Relaxed structures: GaSb

Hydrostatic pressure was applied to GaSb. The atoms and the lattice relaxed at each pressure.

GaSb (P4/mmm), unstable to distortion according to a learned potential, relaxed in PBEsol (VASP):
{"group": "P4/mmm", "cell": {"a": 3.225, "c": 4.433}, "sites": [["Ga", "1a", 0, 0, 0], ["Sb", "1d", 0.5, 0.5, 0.5]]}

GaSb (P4/mmm), at 1.5 GPa, relaxed in PBEsol (VASP):
{"group": "P4/mmm", "cell": {"a": 3.203, "c": 4.385}, "sites": [["Ga", "1a", 0, 0, 0], ["Sb", "1d", 0.5, 0.5, 0.5]]}

GaSb (P4/mmm), at 3 GPa, relaxed in PBEsol (VASP):
{"group": "P4/mmm", "cell": {"a": 3.194, "c": 4.306}, "sites": [["Ga", "1a", 0, 0, 0], ["Sb", "1d", 0.5, 0.5, 0.5]]}

GaSb (P4/mmm), at 6 GPa, relaxed in PBEsol (VASP):
{"group": "P4/mmm", "cell": {"a": 3.172, "c": 4.187}, "sites": [["Ga", "1a", 0, 0, 0], ["Sb", "1d", 0.5, 0.5, 0.5]]}
